Relaxed structures: AgSnBr3

In AgSnBr3, a fraction x of the Sn atoms was replaced by Pb. Every composition used one cell of 10 atoms with 2 of these sites, and the atoms and the lattice relaxed.

Ag2SnPbBr6 (Cm), relaxed in AM05 (VASP):
{"group": "Cm", "cell": {"a": 11.988, "b": 8.867, "c": 7.803, "beta": 118.75}, "sites": [["Ag", "4b", 0.2682, 0.2496, 0.9902], ["Br", "2a", 0.1829, 0, 0.7635], ["Br", "2a", 0.1864, 0.5, 0.7685], ["Br", "4b", 0.3915, 0.2489, 0.3716], ["Br", "4b", 0.4951, 0.2585, 0.9405], ["Pb", "2a", 0.4171, 0, 0.6454], ["Sn", "2a", 0.4206, 0.5, 0.6536]]}

AgPbBr3 (P1), relaxed in PBEsol (our DFT code):
10
Lattice="4.4833 5.8289 0.5804 4.3426 -5.8677 -1.0556 -0.333 3.3193 -6.3961" pbc="T T T"
Ag 8.259 3.368 -6.756
Br 3.824 0.464 -6.683
Ag 3.846 3.388 -6.519
Br 3.895 6.313 -5.865
Br 6.133 3.168 -5.109
Br 1.721 3.188 -4.871
Pb 6.138 0.233 -4.777
Pb 1.726 0.252 -4.539
Br 4.041 0.627 -2.662
Br 4.112 6.475 -1.844
